Trigonal Ti3ReSe8 from first principles

This crystal was modelled from Hf3TaSe8 (P-3m1; itself made from HfSe2 by substitution) by replacing Hf by Ti, then replacing Ta by Re.

Method
rev-vdW-DF2: plane-wave DFT (VASP), gave the structure
r2SCAN+rVV10: meta-GGA DFT (VASP), relaxed for itself

Computing times, on virtual CPUs of a shared Intel Xeon server
Method | k-points | One run
rev-vdW-DF2 (VASP) | 10×10×1 | 4.6 min on 16 CPUs
r2SCAN+rVV10 (VASP) | 10×10×1 | 6.1 min on 16 CPUs
One run is the wall time to compute the 12-atom cell from scratch, at fixed geometry with those k-points, plus any analysis of its bands, orbitals and charges, which differs between methods.

A machine-learned potential finds that this structure, once disturbed, distorts and gains at least 93 meV per atom. The density of states is a broadened average over interpolated bands, and can be 20% or more from the value at the Fermi level itself. The spins were started parallel, and another order may lie lower.

Structure
The crystal is trigonal (P-3m1). Its primitive cell in POSCAR format:
Ti3ReSe8
1.0
3.5042 0 0
-1.7521 3.0348 0
0 0 23.7869
Se Ti Re
8 3 1
Direct
0.6667 0.3333 0.1817
0.3333 0.6667 0.0647
0.6667 0.3333 0.4347
0.3333 0.6667 0.3124
0.6667 0.3333 0.6876
0.3333 0.6667 0.5653
0.6667 0.3333 0.9353
0.3333 0.6667 0.8183
0 0 0.2475
0 0 0.5
0 0 0.7525
0 0 0

Properties
Method | Formation energy (eV/atom) | Spin moment per atom (μB) | Volume per atom (Å³) | Density of states within 0.4 eV of E_F (states/eV per atom)
rev-vdW-DF2 | −0.855 | 0.06 | 21.08 | 0.58
r2SCAN+rVV10 | −0.988 | 0.07 | 21.72 | 0.44

It has no band gap in rev-vdW-DF2, and the states at the Fermi level are mainly Re d, Ti d and Se p. The hybrid HSE06 in the program VASP has no result, as it failed a test of convergence.